Relaxed structures: TiHfTaSe6

Sheets with different numbers of (001) layers were taken from layered TiHfTaSe6, stacked as in the bulk. Indices refer to the conventional cell of the ordered crystal (Cm). Each sheet stands free in vacuum, and its atoms and in-plane lattice relaxed.

TiHfTaSe6 (Cm), relaxed in rVV10:
{"group": "Cm", "cell": {"a": 18.931, "b": 3.638, "c": 6.192, "beta": 90.06}, "sites": [["Hf", "2a", 0.3315, 0, 0.0013], ["Se", "2a", 0.0566, 0.5, 0.2593], ["Se", "2a", 0.1117, 0, 0.7446], ["Se", "2a", 0.2177, 0, 0.2542], ["Se", "2a", 0.2738, 0.5, 0.7387], ["Se", "2a", 0.3922, 0.5, 0.2621], ["Se", "2a", 0.4473, 0, 0.7407], ["Ta", "2a", 0.0037, 0, 0.9985], ["Ti", "2a", 0.1656, 0.5, 0.0005]]}

A sheet of TiHfTaSe6 (Cm), 1 layer, relaxed in r2SCAN+D3(BJ):
9
Lattice="3.5983 0 0 -1.7992 9.3598 0 0 0 16.2415" pbc="T T F"
Se 1.799 7.346 6.529
Se 1.799 1.051 6.558
Se 0 4.074 6.568
Ta 0 0.063 8.138
Ti 1.799 3.103 8.118
Hf 0 6.204 8.111
Se 0 2.094 9.674
Se 1.799 5.13 9.71
Se 0 8.374 9.703

A sheet of TiHfTaSe6 (Cm), 1 layer, relaxed in rVV10:
9
Lattice="3.6376 0 0 -1.8188 9.4627 0 0 0 16.2415" pbc="T T F"
Se 1.819 1.064 6.53
Se 0 4.114 6.538
Se 1.819 7.427 6.499
Ta 0 0.07 8.144
Ti 1.819 3.138 8.119
Hf 0 6.271 8.104
Se 0 2.122 9.705
Se 1.819 5.186 9.736
Se 0 8.46 9.734

A sheet of TiHfTaSe6 (Cm), 2 layers, relaxed in r2SCAN+D3(BJ):
18
Lattice="3.5945 0 0 -1.7972 9.3509 0 0 0 22.4347" pbc="T T F"
Se 1.797 7.342 6.529
Se 1.797 1.055 6.563
Se 0 4.067 6.576
Ta 0 0.065 8.144
Ti 1.797 3.101 8.133
Hf 0 6.2 8.112
Se 0 2.09 9.683
Se 1.797 5.13 9.712
Se 0 8.366 9.704
Se 1.797 1.058 12.737
Se 1.797 7.339 12.723
Se 0 4.081 12.762
Ta 0 0.067 14.315
Ti 1.797 3.102 14.3
Hf 0 6.205 14.311
Se 0 2.095 15.858
Se 1.797 5.127 15.904
Se 0 8.378 15.89

A sheet of TiHfTaSe6 (Cm), 2 layers, relaxed in rVV10:
18
Lattice="3.6372 0 0 -1.8186 9.4626 0 0 0 22.4347" pbc="T T F"
Se 1.819 1.069 6.522
Se 0 4.112 6.535
Se 1.819 7.43 6.486
Ta 0 0.072 8.137
Ti 1.819 3.14 8.122
Hf 0 6.272 8.093
Se 0 2.119 9.703
Se 1.819 5.191 9.728
Se 0 8.461 9.723
Se 1.819 1.072 12.717
Se 0 4.128 12.745
Se 1.819 7.424 12.705
Ta 0 0.074 14.33
Ti 1.819 3.139 14.311
Hf 0 6.278 14.321
Se 0 2.124 15.9
Se 1.819 5.185 15.945
Se 0 8.475 15.933
